Relaxed structures: CoPt2Ni

In CoPt2Ni, every Co atom was replaced by Mn, Fe or Pd. Each began in the structure of CoPt2Ni, and the atoms and the lattice relaxed within its symmetry.

PdPt2Ni (Pmmm), held on the lattice of CoPt2Ni, spin-polarized, relaxed in PBE (Quantum ESPRESSO):
{"group": "Pmmm", "cell": {"a": 2.703, "b": 3.673, "c": 5.411}, "sites": [["Ni", "1c", 0, 0, 0.5], ["Pd", "1a", 0, 0, 0], ["Pt", "2t", 0.5, 0.5, 0.2604]]}
